Monoclinic Cs6MnSb3 from first principles

The starting structure is that of Cs6AlSb3 (P21/m), with Al replaced by Mn.

VASP relaxed the atoms and the lattice in PBE, with PBE PAW potentials (Mn_pv, Sb, Cs_sv), a 520 eV cutoff, Gaussian smearing of 0.1 eV and 3×4×2 k-points along the computed cell's own vectors. The spins are collinear and spin–orbit coupling is left out, so no moment has an orbital part. An atom's moment is the part within a sphere round it, so the atoms' moments needn't add up to the cell's. In a test, such moments on V to Ni lay typically 0.2 to 0.4 μB from measured ordered moments. In a test, a search of spin orders like the one below ended with antiparallel spins for three in four known antiferromagnets, and with parallel ones for seven in eight ferromagnets.

Computing times, on virtual CPUs of a shared server
Method | k-points | Work | Runs | Total CPU time
PBE (VASP) | 3×4×2 | 1 cell of 20 atoms, relaxed | 4 | 5.4 h
A total includes any relaxation, mostly from another method's geometry, and further runs for band edges, spin states, other properties or references, whose cells and meshes can differ.

The PBE formation energy is against the pure elements, each relaxed by the same method, and has no fitted corrections. In a test on known compounds, such values lay typically 0.05 eV per atom from measured enthalpies, and over 0.18 in one case of ten. It doesn't show whether the crystal is stable against other compounds.

Property | Method and value
Net spin moment of the 20-atom cell | PBE gives 8.00 μB
Formation energy | PBE gives −0.306 eV/atom
Volume | PBE gives 46.75 Å³ per atom

In PBE the state given has parallel spins, and no gap or one of under 0.1 eV. Its spins started with sizes of 4 μB on Mn. The crystal was first relaxed from a start with parallel spins, and one other pattern of signs was then tried at that geometry. The first state is the one given. The other had antiparallel spins that cancel, and lay 16 meV per atom of Mn above it. An order that wasn't tried may lie lower. The relaxation kept the symmetry of the atoms and their starting spins. Any distortions of under 0.02 Å were then averaged out.

The crystal is monoclinic, P21/m (No. 11), with a = 11.222 Å, b = 6.616 Å, c = 12.899 Å, β = 102.5°. These and the sites are of the conventional cell, and the computed one has 20 atoms.

Element | Site | Position | Spin moment in PBE (μB)
Mn | 2e | 0.1781, 1/4, 0.7730 | 3.81
Sb | 2e | 0.3098, 1/4, 0.6229 | −0.05
Sb | 2e | 0.0620, 3/4, 0.2629 | −0.07
Sb | 2e | 0.7162, 3/4, 0.0219 | −0.07
Cs | 2e | 0.6257, 1/4, 0.1782 | 0.01
Cs | 2e | 0.2477, 1/4, 0.2798 | 0.01
Cs | 2e | 0.0413, 3/4, 0.5766 | 0.00
Cs | 2e | 0.4097, 3/4, 0.1355 | 0.00
Cs | 2e | 0.6348, 1/4, 0.5226 | 0.00
Cs | 2e | 0.9431, 1/4, 0.0488 | 0.00